Relaxed structures: Pt5Ag3

The amount of Li in Pt5Ag3 was varied, by putting it in place of one Ag atom (next to 2 Ag and 10 Pt) in cells of 32 and 16 atoms. In each cell the atoms and the lattice relaxed.

Li substituting for Ag (next to 2 Ag and 10 Pt) in Pt5Ag3 (Cmmm), 8.33% Li, relaxed in r2SCAN:
{"group": "Fmm2", "cell": {"a": 7.907, "b": 16.267, "c": 15.668}, "sites": [["Ag", "4a", 0, 0, 0.1221], ["Ag", "4a", 0, 0, 0.3804], ["Ag", "4a", 0, 0, 0.6194], ["Ag", "8b", 0.25, 0.25, 0.2501], ["Ag", "8c", 0, 0.2498, 0.3707], ["Ag", "8c", 0, 0.2499, 0.129], ["Ag", "8d", 0.2424, 0, 0.998], ["Li", "4a", 0, 0, 0.8748], ["Pt", "8b", 0.25, 0.25, 0.4995], ["Pt", "8c", 0, 0.1161, 0.752], ["Pt", "8c", 0, 0.1181, 0.2506], ["Pt", "8c", 0, 0.1304, 0.9987], ["Pt", "8c", 0, 0.1313, 0.4997], ["Pt", "8d", 0.2473, 0, 0.7525], ["Pt", "16e", 0.2469, 0.1235, 0.8751], ["Pt", "16e", 0.2498, 0.1244, 0.6253]]}

Li substituting for Ag (next to 2 Ag and 10 Pt) in Pt5Ag3 (Cmmm), 8.33% Li, relaxed in PBEsol:
{"group": "Fmm2", "cell": {"a": 7.843, "b": 16.071, "c": 15.609}, "sites": [["Ag", "4a", 0, 0, 0.3799], ["Ag", "4a", 0, 0, 0.6203], ["Ag", "4a", 0, 0, 0.8778], ["Ag", "8b", 0.25, 0.25, 0.2499], ["Ag", "8c", 0, 0.2499, 0.6288], ["Ag", "8c", 0, 0.25, 0.3714], ["Ag", "8d", 0.2433, 0, 0.002], ["Li", "4a", 0, 0, 0.1244], ["Pt", "8b", 0.25, 0.25, 0.0005], ["Pt", "8c", 0, 0.1169, 0.2481], ["Pt", "8c", 0, 0.1187, 0.7494], ["Pt", "8c", 0, 0.1299, 0.0011], ["Pt", "8c", 0, 0.1305, 0.5004], ["Pt", "8d", 0.2475, 0, 0.2478], ["Pt", "16e", 0.2472, 0.1236, 0.1249], ["Pt", "16e", 0.2499, 0.1244, 0.3748]]}

Li substituting for Ag (next to 2 Ag and 10 Pt) in Pt5Ag3 (Cmmm), 8.33% Li, relaxed in HSE06:
{"group": "Fmm2", "cell": {"a": 7.947, "b": 16.36, "c": 15.483}, "sites": [["Ag", "4a", 0, 0, 0.1226], ["Ag", "4a", 0, 0, 0.3803], ["Ag", "4a", 0, 0, 0.6194], ["Ag", "8b", 0.25, 0.25, 0.25], ["Ag", "8c", 0, 0.25, 0.6286], ["Ag", "8c", 0, 0.25, 0.8709], ["Ag", "8d", 0.2417, 0, 0.9978], ["Li", "4a", 0, 0, 0.8747], ["Pt", "8b", 0.25, 0.25, 0.4993], ["Pt", "8c", 0, 0.1158, 0.7522], ["Pt", "8c", 0, 0.1182, 0.2506], ["Pt", "8c", 0, 0.1302, 0.9987], ["Pt", "8c", 0, 0.1313, 0.4995], ["Pt", "8d", 0.2471, 0, 0.7529], ["Pt", "16e", 0.2473, 0.1238, 0.8751], ["Pt", "16e", 0.2499, 0.1243, 0.6254]]}

Li substituting for Ag (next to 2 Ag and 10 Pt) in Pt5Ag3 (Cmmm), 16.7% Li, relaxed in r2SCAN:
16
Lattice="3.8991 -4.0556 3.9489 3.8991 4.0556 3.9489 -3.8991 -4.0556 3.9489" pbc="T T T"
Pt 0.032 -1.894 1.974
Li 1.942 0 1.974
Pt 1.956 -2.015 3.931
Pt 0.031 0 3.937
Pt 1.956 2.014 3.931
Pt -3.868 -4.056 3.96
Ag -0.031 -4.056 4.008
Pt -1.944 -2.041 3.967
Ag 1.897 -4.056 5.923
Pt 3.931 -2.161 5.923
Pt -0.014 -1.928 5.923
Ag 2.039 0 5.923
Ag 5.759 0 5.923
Ag -0.031 -4.056 7.838
Pt 1.956 -2.014 7.916
Pt 3.885 -2.128 9.872

Li substituting for Ag (next to 2 Ag and 10 Pt) in Pt5Ag3 (Cmmm), 16.7% Li, relaxed in PBEsol:
16
Lattice="3.8858 -4.0066 3.9164 3.8858 4.0066 3.9164 -3.8858 -4.0066 3.9164" pbc="T T T"
Pt 0.03 -1.885 1.958
Pt -3.859 -4.007 3.929
Pt -1.939 -2.015 3.932
Pt 1.947 -1.992 3.901
Pt 0.027 0 3.904
Pt 1.947 1.992 3.901
Ag -0.03 -4.007 3.968
Li -1.937 -4.007 5.875
Ag 1.895 -4.007 5.875
Pt 3.915 -2.122 5.875
Pt -0.013 -1.914 5.875
Ag 2.02 0 5.875
Ag 5.752 0 5.875
Ag -0.03 -4.007 7.781
Pt 1.947 -1.992 7.849
Pt 3.873 -2.093 9.791

Li substituting for Ag (next to 2 Ag and 10 Pt) in Pt5Ag3 (Cmmm), 16.7% Li, relaxed in HSE06:
16
Lattice="3.8473 -4.0806 3.9719 3.8473 4.0806 3.9719 -3.8473 -4.0806 3.9719" pbc="T T T"
Pt 0.037 -1.899 1.986
Li 1.913 0 1.986
Pt -3.813 -4.081 3.982
Ag -0.038 -4.081 4.042
Pt -1.917 -2.047 3.986
Pt 1.93 -2.033 3.958
Pt 0.034 0 3.961
Pt 1.93 2.033 3.958
Ag 1.876 -4.081 5.958
Pt 3.884 -2.182 5.958
Pt -0.016 -1.933 5.958
Ag 2.017 0 5.958
Ag 5.677 0 5.958
Ag -0.038 -4.081 7.873
Pt 1.93 -2.033 7.958
Pt 3.831 -2.148 9.93
